Relaxed structures: LaY4N5

Biaxial strain was applied to LaY4N5 in the (0001) plane. Positive strain is tensile. Indices refer to the conventional cell of the ordered crystal (R-3m). On the cubic axes of the simpler crystal in which Y and La aren't told apart, (0001) is of the type {111}. The atoms and the rest of the lattice relaxed, so that the only stress is the imposed one.

LaY4N5 (R-3m), -1% biaxial strain in the (0001) plane, relaxed in PBE:
{"group": "R-3m", "cell": {"a": 3.485, "c": 43.553}, "sites": [["La", "3b", 0, 0, 0.5], ["N", "3a", 0, 0, 0], ["N", "6c", 0, 0, 0.2036], ["N", "6c", 0, 0, 0.3982], ["Y", "6c", 0, 0, 0.0973], ["Y", "6c", 0, 0, 0.3009]]}

LaY4N5 (R-3m), +1% biaxial strain in the (0001) plane, relaxed in PBE:
{"group": "R-3m", "cell": {"a": 3.555, "c": 43.108}, "sites": [["La", "3b", 0, 0, 0.5], ["N", "3a", 0, 0, 0], ["N", "6c", 0, 0, 0.2035], ["N", "6c", 0, 0, 0.3983], ["Y", "6c", 0, 0, 0.0974], ["Y", "6c", 0, 0, 0.3009]]}

LaY4N5 (R-3m), +2% biaxial strain in the (0001) plane, relaxed in PBE:
{"group": "R-3m", "cell": {"a": 3.59, "c": 42.886}, "sites": [["La", "3b", 0, 0, 0.5], ["N", "3a", 0, 0, 0], ["N", "6c", 0, 0, 0.2034], ["N", "6c", 0, 0, 0.3983], ["Y", "6c", 0, 0, 0.0974], ["Y", "6c", 0, 0, 0.3009]]}

LaY4N5 (R-3m), +2% biaxial strain in the (0001) plane, other dimensions held, relaxed in PBE:
{"group": "R-3m", "cell": {"a": 3.59, "c": 43.33}, "sites": [["La", "3b", 0, 0, 0.5], ["N", "3a", 0, 0, 0], ["N", "6c", 0, 0, 0.2033], ["N", "6c", 0, 0, 0.3983], ["Y", "6c", 0, 0, 0.0974], ["Y", "6c", 0, 0, 0.3008]]}
